Ta3MoV2C6 (P4mm)

This crystal was modelled from Ta3NbV2C6 (P4mm; itself made from TaC by substitution) by replacing Nb by Mo.

The geometry is from r2SCAN (our DFT code, 500 eV cutoff) under symmetry constraints. Values from the hybrid HSE06 (our DFT code) and PBEsol (our DFT code) follow a separate relaxation.

Computing times, on virtual CPUs of a shared AMD EPYC server
Method | k-points | One run
r2SCAN (our DFT code) | 10×10×3 | 67 s on 1 CPU
r2SCAN (VASP) | 10×10×3 | not given
PBEsol (our DFT code) | 10×10×3 | 36 s on 1 CPU
OFR2 (VASP) | 10×10×3 | not given
r2SCAN+SOC (our DFT code) | 10×10×3 | 2.4 min on 1 CPU
HSE06 (our DFT code) | 10×10×3 | 72 s on 6 CPUs
One run is the wall time to compute the 12-atom cell from scratch, at fixed geometry with those k-points, plus any analysis of its bands, orbitals and charges, which differs between methods.

The formation energy's elemental references include diamond-cubic C. HSE06 tends to make a metal's bands too wide and its moments too large, so a GGA is often nearer to measurement. The density of states is a broadened average over interpolated bands, and can be 20% or more from the value at the Fermi level itself.

Formation energy (eV/atom): r2SCAN gives −0.517, HSE06 gives −0.484, PBEsol gives −0.468
Volume per atom (Å³): r2SCAN gives 10.37, HSE06 gives 10.20, PBEsol gives 10.18
Bulk modulus (GPa): PBEsol gives 333
Density of states within 0.4 eV of E_F (states/eV per atom): r2SCAN gives 0.47, HSE06 gives 0.35, PBEsol gives 0.48

It has no band gap in r2SCAN, and the states at the Fermi level are mainly V d and Ta d. It has none in HSE06 either.

At 0 K, PBEsol finds no imaginary vibration at the zone centre, though the machine-learned potential PET-OMat-S finds it unstable, with imaginary vibration in a supercell of 48 atoms (down to 144i cm⁻¹).

{"space_group": "P4mm (No. 99)", "abc_angstrom": [3.091, 3.091, 13.022], "angles": [90, 90, 90], "sites": [["C", "1a", 0, 0, 0.1754], ["C", "1b", 0.5, 0.5, 0.3382], ["C", "1a", 0, 0, 0.4924], ["C", "1b", 0.5, 0.5, 0.6578], ["C", "1a", 0, 0, 0.8309], ["C", "1b", 0.5, 0.5, 0.0046], ["V", "1a", 0, 0, 0.3379], ["V", "1b", 0.5, 0.5, 0.4894], ["Mo", "1b", 0.5, 0.5, 0.1807], ["Ta", "1a", 0, 0, 0.0031], ["Ta", "1a", 0, 0, 0.6573], ["Ta", "1b", 0.5, 0.5, 0.8323]]}